Relaxed structures: Hf3FeRh2

Films of Hf3FeRh2 were cut with (110) or (101) faces. Each has the bulk's composition, and bare surfaces. Indices refer to the conventional cell of the ordered crystal (P4/mmm). On the cubic axes of the simpler crystal in which Fe and Rh aren't told apart, (110) is of the type {110} and (101) is of the type {310}. The in-plane lattice was held at the bulk's, and all atoms relaxed.

Hf3FeRh2 (P4/mmm), spin-polarized, relaxed in PBEsol:
{"group": "P4/mmm", "cell": {"a": 3.189, "c": 9.606}, "sites": [["Fe", "1d", 0.5, 0.5, 0.5], ["Hf", "1a", 0, 0, 0], ["Hf", "2g", 0, 0, 0.3428], ["Rh", "2h", 0.5, 0.5, 0.1675]]}

Hf3FeRh2 (P4/mmm), spin-polarized, relaxed in r2SCAN:
{"group": "P4/mmm", "cell": {"a": 3.219, "c": 9.704}, "sites": [["Fe", "1d", 0.5, 0.5, 0.5], ["Hf", "1a", 0, 0, 0], ["Hf", "2g", 0, 0, 0.3416], ["Rh", "2h", 0.5, 0.5, 0.1642]]}

The (110) surface of Hf3FeRh2 (P4/mmm), 8.8 Å film, spin-polarized, relaxed in PBEsol:
24
Lattice="9.5776 0 0 0 4.5162 0 0 0 19.6062" pbc="T T F"
Hf 0 2.258 6.305
Hf 3.275 2.258 6.425
Hf 6.302 2.258 6.425
Rh 1.587 0 6.589
Rh 7.991 0 6.589
Fe 4.789 0 6.737
Hf 0 0 8.642
Rh 1.573 2.258 8.645
Rh 8.004 2.258 8.645
Hf 3.269 0 8.673
Hf 6.308 0 8.673
Fe 4.789 2.258 8.65
Hf 3.269 2.258 10.933
Hf 6.308 2.258 10.933
Rh 1.573 0 10.961
Fe 4.789 0 10.956
Rh 8.004 0 10.961
Hf 0 2.258 10.965
Fe 4.789 2.258 12.869
Rh 1.587 2.258 13.017
Rh 7.991 2.258 13.017
Hf 3.275 0 13.181
Hf 6.302 0 13.181
Hf 0 0 13.301

The (110) surface of Hf3FeRh2 (P4/mmm), 8.8 Å film, spin-polarized, relaxed in r2SCAN (doubtful):
24
Lattice="9.7038 0 0 0 4.5528 0 0 0 19.6062" pbc="T T F"
Hf 0 2.276 6.294
Hf 3.265 2.276 6.409
Hf 6.438 2.276 6.409
Rh 1.608 0 6.571
Fe 4.852 0 6.629
Rh 8.096 0 6.571
Hf 0 0 8.637
Rh 1.568 2.276 8.639
Fe 4.852 2.276 8.618
Rh 8.136 2.276 8.639
Hf 3.29 0 8.673
Hf 6.413 0 8.673
Hf 3.29 2.276 10.933
Hf 6.413 2.276 10.933
Rh 1.568 0 10.968
Fe 4.852 0 10.988
Rh 8.136 0 10.968
Hf 0 2.276 10.97
Rh 1.608 2.276 13.035
Fe 4.852 2.276 12.977
Rh 8.096 2.276 13.035
Hf 3.265 0 13.197
Hf 6.438 0 13.197
Hf 0 0 13.312

The (101) surface of Hf3FeRh2 (P4/mmm), 11.9 Å film, spin-polarized, relaxed in PBEsol:
24
Lattice="10.0938 0 0 0 3.1935 0 0 0 23.9776" pbc="T T F"
Hf 5.839 0 6.601
Rh 1.249 1.597 6.607
Hf 9.405 0 7.237
Fe 4.486 1.597 7.834
Hf 2.47 0 8.327
Rh 7.388 1.597 8.272
Rh 0.259 1.597 9.325
Hf 5.312 0 9.636
Hf 8.348 0 10.363
Fe 3.337 1.597 10.547
Hf 1.413 0 11.372
Rh 6.357 1.597 11.684
Rh 9.385 1.597 12.293
Hf 4.235 0 12.606
Fe 2.312 1.597 13.431
Hf 7.395 0 13.615
Hf 0.337 0 14.341
Rh 5.389 1.597 14.652
Hf 3.179 0 15.65
Rh 8.355 1.597 15.706
Fe 1.162 1.597 16.143
Hf 6.338 0 16.74
Hf 9.904 0 17.376
Rh 4.4 1.597 17.37

The (101) surface of Hf3FeRh2 (P4/mmm), 11.9 Å film, spin-polarized, relaxed in r2SCAN (doubtful):
24
Lattice="10.2223 0 0 0 3.2193 0 0 0 23.9776" pbc="T T F"
Hf 6.103 0 6.548
Rh 1.298 1.61 6.587
Hf 9.58 0 7.236
Fe 4.568 1.61 7.688
Rh 7.529 1.61 8.258
Hf 2.496 0 8.352
Rh 0.257 1.61 9.329
Hf 5.38 0 9.564
Hf 8.461 0 10.374
Fe 3.374 1.61 10.506
Hf 1.412 0 11.412
Rh 6.466 1.61 11.636
Rh 9.477 1.61 12.342
Hf 4.308 0 12.566
Fe 2.346 1.61 13.472
Hf 7.482 0 13.604
Hf 0.341 0 14.413
Rh 5.464 1.61 14.648
Hf 3.224 0 15.626
Rh 8.414 1.61 15.719
Fe 1.153 1.61 16.29
Hf 6.362 0 16.741
Hf 9.84 0 17.43
Rh 4.423 1.61 17.391
